Crystal record: TiNbMoRu3 (Pm)

TiNbMoRu3 was modelled from TaNbMoRu3 (Pm; itself made from NbRu by substitution) by replacing Ta by Ti.

How was it computed?
We optimised the atoms and lattice with plane-wave r2SCAN in VASP, keeping the symmetry. For comparison we relaxed it with PBEsol (VASP) and the machine-learned potential MACE-MPA-0.

Computing times, on virtual CPUs of a shared Intel Xeon server
Method | k-points | One run
r2SCAN (VASP) | 8×12×6 | 4.9 min on 2 CPUs
PBEsol (VASP) | 8×12×6 | 4.1 min on 1 CPU
LAK (VASP) | 8×12×6 | 7.9 min on 1 CPU
MACE-MPA-0 | n/a | under 1 s on 1 CPU
One run is the wall time to compute the 6-atom cell from scratch, at fixed geometry with those k-points, plus any analysis of its bands, orbitals and charges, which differs between methods.

The density of states is a broadened average over interpolated bands, and can be 20% or more from the value at the Fermi level itself.

What does the calculation predict?
Formation energy (eV/atom): r2SCAN gives −0.327, PBEsol gives −0.272, MACE-MPA-0 gives −0.266
Volume per atom (Å³): r2SCAN gives 14.96, PBEsol gives 14.64, MACE-MPA-0 gives 15.17
Bulk modulus (GPa): MACE-MPA-0 gives 253
Density of states at E_F (states/eV per atom): r2SCAN gives 0.73, PBEsol gives 0.77

It has no band gap in r2SCAN, and the states at the Fermi level are mainly Ru d and Mo d.

What is known of its stability?
At 0 K, MACE-MPA-0 finds no imaginary vibration in a supercell of 24 atoms.

Where are the atoms?
The crystal is monoclinic (Pm). Its primitive cell in extended XYZ format, in Å:
6
Lattice="0 -1.0674 4.3142 3.0159 0 0 0 6.8923 0.0192" pbc="T T T"
Nb 0 -0.929 4.174
Mo 0 1.426 3.016
Ru 1.508 6.286 1.966
Ru 1.508 3.687 3.614
Ru 1.508 2.249 0.929
Ti 0 4.222 1.459